Relaxed structures: TiPtSi2

In TiPtSi2, one Si atom in 16 (next to 4 Pt, 3 Si and 3 Ti) was replaced by Ga or Ge. All runs used one cell of 32 atoms, in which the atoms and the lattice relaxed.

Ga substituting for Si (next to 4 Pt, 3 Si and 3 Ti) in TiPtSi2 (Pmn21), 1 in 16, relaxed in r2SCAN:
32
Lattice="7.9583 0 0 -3.9792 -5.677 -5.114 3.9792 5.6697 -5.1061" pbc="T T T"
Si 5.969 -1.275 -8.386
Si 1.99 -1.206 -8.398
Ti 4.052 0.46 -8.343
Ti 7.885 0.46 -8.343
Pt -1.99 -3.442 -7.029
Pt 1.99 -3.422 -6.977
Pt 5.969 2.256 -6.969
Si -0.004 -1.886 -6.925
Si 3.983 -1.886 -6.925
Pt 1.99 2.275 -6.906
Si -0.005 -4.436 -5.838
Si 3.984 -4.436 -5.838
Ti 1.99 -0.479 -5.831
Ti 5.969 -0.488 -5.81
Si 3.988 1.229 -5.829
Si 7.949 1.229 -5.829
Si 1.99 -3.789 -4.382
Pt 0.036 -2.218 -4.431
Pt 3.943 -2.218 -4.431
Si 1.99 1.838 -4.373
Si 5.969 1.888 -4.381
Pt 3.982 3.423 -4.413
Pt 7.955 3.423 -4.413
Ga -1.99 -3.868 -4.312
Si 5.969 -1.269 -3.295
Si 1.99 -1.207 -3.293
Ti 4.017 0.493 -3.264
Ti 7.921 0.493 -3.264
Si -0.001 -1.871 -1.834
Si 3.98 -1.871 -1.834
Ti 1.99 -0.53 -0.74
Ti 5.969 -0.482 -0.7

Ga substituting for Si (next to 4 Pt, 3 Si and 3 Ti) in TiPtSi2 (Pmn21), 1 in 16, relaxed in PBEsol:
32
Lattice="8.0121 0 0 -4.0061 -5.5877 -5.0956 4.0061 5.5771 -5.0841" pbc="T T T"
Si 2.003 -1.15 -8.37
Si 6.009 -1.23 -8.356
Ti 4.083 0.481 -8.317
Ti 7.935 0.481 -8.317
Pt -2.003 -3.404 -6.988
Pt 2.003 -3.371 -6.933
Si -0.005 -1.864 -6.906
Si 4.012 -1.864 -6.906
Pt 2.003 2.22 -6.867
Pt 6.009 2.209 -6.931
Si -0.006 -4.4 -5.817
Si 4.012 -4.4 -5.817
Ti 2.003 -0.502 -5.816
Ti 6.009 -0.511 -5.795
Si 4.015 1.174 -5.806
Si 8.003 1.174 -5.806
Si 2.003 -3.717 -4.375
Pt 0.035 -2.178 -4.4
Pt 3.971 -2.178 -4.4
Si 6.009 1.879 -4.375
Pt 4.006 3.376 -4.383
Pt 8.012 3.376 -4.383
Ga -2.003 -3.802 -4.303
Si 2.003 1.799 -4.349
Si 6.009 -1.23 -3.281
Si 2.003 -1.139 -3.286
Ti 4.066 0.511 -3.253
Ti 7.953 0.511 -3.253
Si -0.001 -1.853 -1.832
Si 4.007 -1.853 -1.832
Ti 2.003 -0.547 -0.744
Ti 6.009 -0.498 -0.702

Ge substituting for Si (next to 4 Pt, 3 Si and 3 Ti) in TiPtSi2 (Pmn21), 1 in 16, relaxed in r2SCAN:
32
Lattice="7.9929 0 0 -3.9965 -5.6767 -5.1092 3.9965 5.6658 -5.0974" pbc="T T T"
Si 5.995 -1.289 -8.372
Si 1.998 -1.231 -8.378
Ti 4.068 0.457 -8.332
Ti 7.921 0.457 -8.332
Pt -1.998 -3.442 -7.01
Pt 1.998 -3.417 -7.013
Pt 5.995 2.258 -6.97
Si -0.005 -1.879 -6.918
Si 4.002 -1.879 -6.918
Pt 1.998 2.261 -6.894
Si 0.018 -4.426 -5.85
Si 3.978 -4.426 -5.85
Ti 1.998 -0.483 -5.801
Ti 5.995 -0.477 -5.795
Si 4.007 1.235 -5.816
Si 7.983 1.235 -5.816
Si 1.998 -3.783 -4.385
Pt 0.022 -2.231 -4.434
Pt 3.975 -2.231 -4.434
Si 1.998 1.853 -4.362
Si 5.995 1.873 -4.383
Pt 4.001 3.421 -4.42
Pt 7.989 3.421 -4.42
Ge -1.998 -3.9 -4.307
Si 1.998 -1.236 -3.28
Si 5.995 -1.247 -3.274
Ti 4.011 0.479 -3.252
Ti 7.979 0.479 -3.252
Si -0.001 -1.864 -1.827
Si 3.997 -1.864 -1.827
Ti 1.998 -0.508 -0.717
Ti 5.995 -0.475 -0.691

Ge substituting for Si (next to 4 Pt, 3 Si and 3 Ti) in TiPtSi2 (Pmn21), 1 in 16, relaxed in PBEsol:
32
Lattice="8.0608 0 0 -4.0304 -5.5796 -5.0873 4.0304 5.5651 -5.0715" pbc="T T T"
Si 6.046 -1.265 -8.332
Si 2.015 -1.127 -8.345
Ti 4.158 0.48 -8.308
Ti 7.933 0.48 -8.308
Pt 2.015 -3.364 -6.975
Pt -2.015 -3.392 -6.939
Si -0.001 -1.854 -6.896
Si 4.032 -1.854 -6.896
Pt 2.015 2.198 -6.865
Pt 6.046 2.217 -6.905
Si 0.019 -4.386 -5.822
Si 4.012 -4.386 -5.822
Ti 2.015 -0.51 -5.79
Ti 6.046 -0.503 -5.777
Si 4.039 1.173 -5.791
Si 8.052 1.173 -5.791
Si 2.015 -3.679 -4.394
Pt 0.016 -2.183 -4.397
Pt 4.014 -2.183 -4.397
Si 6.046 1.84 -4.363
Pt 4.037 3.365 -4.382
Pt 8.055 3.365 -4.382
Ge -2.015 -3.875 -4.279
Si 2.015 1.836 -4.343
Si 2.015 -1.188 -3.265
Si 6.046 -1.185 -3.266
Ti 4.03 0.502 -3.24
Ti 8.061 0.502 -3.24
Si -0.008 -1.845 -1.825
Si 4.038 -1.845 -1.825
Ti 2.015 -0.529 -0.715
Ti 6.046 -0.497 -0.698
